Magnetic moments of Ti3Ni2Ga6 (Pmmn)

The starting structure is that of Hf3Cr2Ga6 (Pmmn), with Cr replaced by Ni, and Hf replaced by Ti.

Method
VASP relaxed the atoms and the lattice in PBE, with PBE PAW potentials (Ti_pv, Ni_pv, Ga_d), a 520 eV cutoff, Gaussian smearing of 0.1 eV and 5×3×4 k-points along the computed cell's own vectors. The spins are collinear and spin–orbit coupling is left out, so no moment has an orbital part. An atom's moment is the part within a sphere round it, so the atoms' moments needn't add up to the cell's.

Computing times, on virtual CPUs of a shared Intel Xeon server
Method | k-points | Work | Runs | Total CPU time
PBE (VASP) | 5×3×4 | 1 cell of 22 atoms, relaxed | 4 | 4.6 h
A total includes any relaxation, mostly from another method's geometry, and further runs for band edges, spin states, other properties or references, whose cells and meshes can differ.

The PBE formation energy is against the pure elements, each relaxed by the same method, and has no fitted corrections. In a test on known compounds, such values lay typically 0.05 eV per atom from measured enthalpies, and over 0.18 in one case of ten. It doesn't show whether the crystal is stable against other compounds.

Structure
The crystal is orthorhombic (Pmmn). Its 22-atom cell in JSON:
{"lattice_angstrom": [[5.2111, 0.0, 0.0], [0.0, 8.3996, 0.0], [0.0, 0.0, 7.4621]], "species": ["Ti", "Ti", "Ti", "Ti", "Ti", "Ti", "Ni", "Ni", "Ni", "Ni", "Ga", "Ga", "Ga", "Ga", "Ga", "Ga", "Ga", "Ga", "Ga", "Ga", "Ga", "Ga"], "fractional": [[0.5, 0.7792, 0.8522], [0.5, 0.2208, 0.8522], [0.0, 0.7208, 0.1478], [0.0, 0.2792, 0.1478], [0.5, 0.5, 0.2765], [0.0, 0.0, 0.7235], [0.25, 0.25, 0.5], [0.25, 0.75, 0.5], [0.75, 0.25, 0.5], [0.75, 0.75, 0.5], [0.5, 0.1947, 0.2322], [0.5, 0.8053, 0.2322], [0.0, 0.3053, 0.7678], [0.0, 0.6947, 0.7678], [0.5, 0.5, 0.6283], [0.0, 0.0, 0.3717], [0.0, 0.5, 0.42], [0.5, 0.0, 0.58], [0.2592, 0.5, 0.965], [0.7408, 0.5, 0.965], [0.2408, 0.0, 0.035], [0.7592, 0.0, 0.035]]}

Spin moments in μB, in the same order of atoms:
PBE: 0.00 0.00 0.00 0.00 0.00 0.00 0.00 0.00 0.00 0.00 0.00 0.00 0.00 0.00 0.00 0.00 0.00 0.00 0.00 0.00 0.00 0.00

Results
Net spin moment of the 22-atom cell: PBE gives 0.00 μB
Formation energy: PBE gives −0.432 eV/atom
Volume: PBE gives 14.85 Å³ per atom

In PBE the state given has no atom with a moment of 0.1 μB or more, and no gap or one of under 0.1 eV. Its spins started with sizes of 1.5 μB on Ni. The crystal was first relaxed from a start with parallel spins, and two other patterns of signs were then tried at that geometry. Both ended with much the same moments as the first. An order that wasn't tried may lie lower. The relaxation kept the symmetry of the atoms and their starting spins. Any distortions of under 0.02 Å were then averaged out.